Relaxed structures: InGa4As5

One point defect at a time was put into InGa4As5: As vacancy (site 2 of 3); As vacancy (site 3 of 3). The perfect cell has 30 atoms. Its lattice was held, and the atoms relaxed.

A neutral As vacancy (site 2 of 3) in InGa4As5 (I-4m2), 30-atom cell, relaxed in r2SCAN:
29
Lattice="4.0662 4.0662 0 8.1324 -4.0662 0 -2.0331 -2.0331 -14.4178" pbc="T T T"
In 10.117 -2.014 -14.405
As 6.069 -4.025 -12.805
As 2.015 -0.038 -12.832
As 6.081 -0.036 -12.825
Ga 4.01 -4.072 -11.391
Ga 8.098 -4.086 -11.416
Ga 4.032 0.007 -11.416
As 8.061 -2.058 -9.982
As -0.082 -2.035 -9.981
As 3.974 -2.021 -9.983
Ga 5.991 -2.081 -8.566
Ga 1.93 -1.977 -8.552
Ga 10.081 -2.042 -8.552
As 5.969 -0.004 -7.225
As 5.912 -4.116 -7.086
As 1.816 0.057 -7.075
Ga 3.94 -0.023 -5.842
Ga 7.881 -0.051 -5.662
Ga 7.876 -3.93 -5.544
As 4.178 -2.016 -4.435
As 4.182 2.009 -4.408
Ga 6.659 -1.992 -3.787
Ga 6.265 1.996 -2.981
Ga 2.543 2.037 -2.653
As 6.222 -0.168 -1.827
As 10.254 0.176 -1.824
As 2.06 -0.046 -1.564
In 4.233 -0.059 -0.065
In 8.191 0.002 -0.126

A neutral As vacancy (site 2 of 3) in InGa4As5 (I-4m2), 30-atom cell, relaxed in PBEsol:
29
Lattice="4.0611 4.0611 0 8.1228 -4.0617 0 -2.0305 -2.0305 -14.3708" pbc="T T T"
In 10.079 -2.011 -14.369
As 6.061 -4.018 -12.769
As 2.012 -0.039 -12.801
As 6.072 -0.038 -12.791
Ga 4.005 -4.068 -11.357
Ga 8.092 -4.085 -11.383
Ga 4.027 0.009 -11.384
As 3.968 -2.018 -9.951
As 8.053 -2.058 -9.948
As -0.079 -2.034 -9.946
Ga 5.984 -2.085 -8.534
Ga 1.932 -1.973 -8.516
Ga 10.073 -2.04 -8.519
As 5.965 -0.008 -7.194
As 5.901 -4.113 -7.048
As 1.806 0.056 -7.041
Ga 3.932 -0.031 -5.818
Ga 7.871 -0.06 -5.621
Ga 7.869 -3.915 -5.512
As 4.195 -2.016 -4.4
As 4.194 2.007 -4.395
Ga 6.691 -1.985 -3.798
Ga 6.263 1.988 -2.96
Ga 2.538 2.046 -2.646
As 6.206 -0.194 -1.836
As 10.224 0.209 -1.842
As 2.043 -0.043 -1.555
In 4.221 -0.06 -0.076
In 8.17 0.002 -0.135

A neutral As vacancy (site 3 of 3) in InGa4As5 (I-4m2), 30-atom cell, relaxed in r2SCAN:
{"group": "C2", "cell": {"a": 17.252, "b": 5.751, "c": 16.801, "beta": 120.89}, "sites": [["As", "4c", 0.0286, 0.9079, 0.8857], ["As", "4c", 0.0654, 0.4017, 0.3162], ["As", "4c", 0.0943, 0.9174, 0.6888], ["As", "4c", 0.1376, 0.4077, 0.1146], ["As", "4c", 0.164, 0.9238, 0.4974], ["As", "4c", 0.1933, 0.412, 0.8861], ["As", "4c", 0.2306, 0.9003, 0.304], ["Ga", "4c", 0.0267, 0.193, 0.431], ["Ga", "4c", 0.0609, 0.6587, 0.7864], ["Ga", "4c", 0.0993, 0.1656, 0.2125], ["Ga", "4c", 0.1574, 0.6962, 0.6135], ["Ga", "4c", 0.1972, 0.6552, 0.4039], ["Ga", "4c", 0.23, 0.1567, 0.7922], ["In", "2a", 0, 0.6643, 0], ["In", "4c", 0.1665, 0.1626, 0.0006]]}

A neutral As vacancy (site 3 of 3) in InGa4As5 (I-4m2), 30-atom cell, relaxed in PBEsol:
{"group": "C2", "cell": {"a": 17.231, "b": 5.743, "c": 16.756, "beta": 120.94}, "sites": [["As", "4c", 0.0284, 0.9077, 0.8856], ["As", "4c", 0.0651, 0.4, 0.3175], ["As", "4c", 0.0933, 0.9185, 0.6877], ["As", "4c", 0.1375, 0.4071, 0.1149], ["As", "4c", 0.1633, 0.9267, 0.4965], ["As", "4c", 0.1932, 0.4125, 0.8861], ["As", "4c", 0.2307, 0.8995, 0.304], ["Ga", "4c", 0.0263, 0.1957, 0.4324], ["Ga", "4c", 0.0605, 0.6591, 0.7859], ["Ga", "4c", 0.0995, 0.1656, 0.2134], ["Ga", "4c", 0.1558, 0.6936, 0.6117], ["Ga", "4c", 0.1971, 0.6548, 0.4037], ["Ga", "4c", 0.2296, 0.1556, 0.7919], ["In", "2a", 0, 0.664, 0], ["In", "4c", 0.1664, 0.1627, 0.0006]]}
